Relaxed structures: FeNi

Films of FeNi with (11-20) faces were cut to different thicknesses. Each has the bulk's composition, and bare surfaces. The in-plane lattice was held at the bulk's, and all atoms relaxed.

The (11-20) surface of FeNi (P-6m2), 5.0 Å film, spin-polarized, relaxed in PBE (VASP):
8
Lattice="4.1279 0 0 0 4.3533 0 0 0 16.7783" pbc="T T F"
Ni 0 0.718 6.608
Fe 2.064 3.652 6.558
Fe 2.064 1.426 7.74
Ni 0 2.911 7.699
Fe 2.064 3.603 9.038
Ni 0 0.735 9.079
Fe 2.064 1.475 10.22
Ni 0 2.894 10.17

The (11-20) surface of FeNi (P-6m2), 6.3 Å film, spin-polarized, relaxed in PBE (VASP):
10
Lattice="4.1279 0 0 0 4.3533 0 0 0 18.0377" pbc="T T F"
Fe 2.064 3.634 6.537
Ni 0 0.739 6.588
Fe 2.064 1.409 7.728
Ni 0 2.924 7.714
Ni 0 0.755 9.019
Fe 2.064 3.601 9.019
Fe 2.064 1.409 10.309
Ni 0 2.924 10.323
Ni 0 0.739 11.45
Fe 2.064 3.634 11.5

The (11-20) surface of FeNi (P-6m2), 7.6 Å film, spin-polarized, relaxed in PBE (VASP):
12
Lattice="4.1279 0 0 0 4.3533 0 0 0 19.2971" pbc="T T F"
Ni 0 0.725 6.59
Fe 2.064 3.629 6.559
Fe 2.064 1.418 7.737
Ni 0 2.914 7.717
Ni 0 0.749 9.033
Fe 2.064 3.625 9.009
Fe 2.064 1.449 10.288
Ni 0 2.926 10.264
Ni 0 0.737 11.58
Fe 2.064 3.595 11.56
Fe 2.064 1.452 12.738
Ni 0 2.902 12.707

The (11-20) surface of FeNi (P-6m2), 8.8 Å film, spin-polarized, relaxed in PBE (VASP):
14
Lattice="4.1279 0 0 0 4.3533 0 0 0 20.5565" pbc="T T F"
Fe 2.064 3.628 6.543
Ni 0 0.721 6.584
Fe 2.064 1.412 7.73
Ni 0 2.911 7.709
Ni 0 0.749 9.029
Fe 2.064 3.618 9.008
Fe 2.064 1.463 10.278
Ni 0 2.93 10.278
Ni 0 0.749 11.527
Fe 2.064 3.618 11.549
Fe 2.064 1.412 12.827
Ni 0 2.911 12.848
Ni 0 0.721 13.973
Fe 2.064 3.628 14.013
